Crystal record: Ti2TaNbNi2Si10 (I4/mmm)

This crystal was modelled from TiTaRuAl5 (P4/mmm; itself made from TiTaAl6 by substitution) by replacing 50% of the Ta by Nb in an ordered pattern, then replacing Ru by Ni, then replacing Al by Si.

How was it computed?
We optimised the atoms and lattice with plane-wave PBEsol in our DFT code, keeping the symmetry. We then ran the hybrid HSE06 (our DFT code) on the result. For comparison we relaxed it with the machine-learned potential SevenNet-l3i5.

Computing times, on virtual CPUs of a shared AMD EPYC server
Method | k-points | One run
PBEsol (our DFT code) | 6×6×6 | 32 s on 1 CPU
r2SCAN (GPAW) | 6×6×6 | not given
HSE06 (our DFT code) | 6×6×6 | 47 s on 8 CPUs
SevenNet-l3i5 | n/a | under 1 s on 1 CPU
One run is the wall time to compute the 16-atom cell from scratch, at fixed geometry with those k-points, plus any analysis of its bands, orbitals and charges, which differs between methods.

An atom moved by 0.9 Å as the cell relaxed, so its bonds may not be those that it was built with. A machine-learned potential finds that this structure, once disturbed, distorts and gains at least 80 meV per atom. The properties listed below are for a state with no moment on Ni. HSE06 tends to make a metal's bands too wide and its moments too large, so a GGA is often nearer to measurement. The density of states is a broadened average over interpolated bands, and can be 20% or more from the value at the Fermi level itself.

What does the calculation predict?
Property | Method and value
Formation energy (eV/atom) | PBEsol gives −0.342, SevenNet-l3i5 gives −0.371
Volume per atom (Å³) | PBEsol gives 13.77, SevenNet-l3i5 gives 14.60
Bulk modulus (GPa) | PBEsol gives 143, SevenNet-l3i5 gives 144
Density of states within 0.4 eV of E_F (states/eV per atom) | PBEsol gives 0.42, HSE06 gives 0.28

It has no band gap in PBEsol. It has none in HSE06 either.

What is known of its stability?
At 0 K, PBEsol finds it unstable, with imaginary vibration at the zone centre (down to 119i cm⁻¹).

Where are the atoms?
data_Ti2TaNbNi2Si10
_symmetry_space_group_name_H-M 'I4/mmm'
_symmetry_Int_Tables_number 139
_cell_length_a 5.281
_cell_length_b 5.281
_cell_length_c 15.801
_cell_angle_alpha 90
_cell_angle_beta 90
_cell_angle_gamma 90
loop_
_atom_site_label
_atom_site_fract_x
_atom_site_fract_y
_atom_site_fract_z
Si1 0 0.5 0
Si2 0.2677 0.2677 0.1319
Ti1 0 0.5 0.25
Ni1 0 0 0.1946
Nb1 0 0 0
Ta1 0 0 0.5